Relaxed structures: ZrNF

The N and F atoms of ZrNF were arranged in different patterns on the sites that they share. All patterns used one cell of 12 atoms with 8 of these sites, and the atoms and the lattice relaxed.

ZrNF (F-43m), relaxed in PBEsol (GPAW):
{"group": "F-43m", "cell": {"a": 5.133}, "sites": [["F", "4c", 0.25, 0.25, 0.25], ["N", "4d", 0.25, 0.25, 0.75], ["Zr", "4a", 0, 0, 0]]}

ZrNF (F-43m), relaxed in revPBE (SIESTA):
{"group": "F-43m", "cell": {"a": 5.239}, "sites": [["F", "4c", 0.25, 0.25, 0.25], ["N", "4d", 0.25, 0.25, 0.75], ["Zr", "4a", 0, 0, 0]]}

ZrNF (P42/mmc), relaxed in PBEsol (GPAW):
{"group": "P4_2/mmc", "cell": {"a": 3.604, "c": 5.241}, "sites": [["F", "2e", 0, 0, 0.25], ["N", "2f", 0.5, 0.5, 0.25], ["Zr", "2c", 0, 0.5, 0]]}

ZrNF (P42/mmc), relaxed in revPBE (SIESTA):
{"group": "P4_2/mmc", "cell": {"a": 3.683, "c": 5.351}, "sites": [["F", "2e", 0, 0, 0.25], ["N", "2f", 0.5, 0.5, 0.25], ["Zr", "2c", 0, 0.5, 0]]}

ZrNF (P-43m), unstable to distortion according to a learned potential, relaxed in PBEsol (GPAW):
{"group": "P-43m", "cell": {"a": 5.193}, "sites": [["F", "1a", 0, 0, 0], ["F", "3d", 0, 0, 0.5], ["N", "1b", 0.5, 0.5, 0.5], ["N", "3c", 0, 0.5, 0.5], ["Zr", "4e", 0.2773, 0.2773, 0.2773]]}

ZrNF (P-43m), unstable to distortion according to a learned potential, relaxed in revPBE (SIESTA):
{"group": "P-43m", "cell": {"a": 5.308}, "sites": [["F", "1a", 0, 0, 0], ["F", "3d", 0, 0, 0.5], ["N", "1b", 0.5, 0.5, 0.5], ["N", "3c", 0, 0.5, 0.5], ["Zr", "4e", 0.2787, 0.2787, 0.2787]]}

ZrNF (P4/nmm), relaxed in PBEsol (GPAW):
{"group": "P4/nmm", "origin": 2, "cell": {"a": 3.678, "c": 5.263}, "sites": [["F", "2b", 0.25, 0.75, 0.5], ["N", "2a", 0.25, 0.75, 0], ["Zr", "2c", 0.25, 0.25, 0.1923]]}

ZrNF (P4/nmm), relaxed in revPBE (SIESTA):
{"group": "P4/nmm", "origin": 2, "cell": {"a": 3.757, "c": 5.404}, "sites": [["F", "2b", 0.25, 0.75, 0.5], ["N", "2a", 0.25, 0.75, 0], ["Zr", "2c", 0.25, 0.25, 0.1888]]}
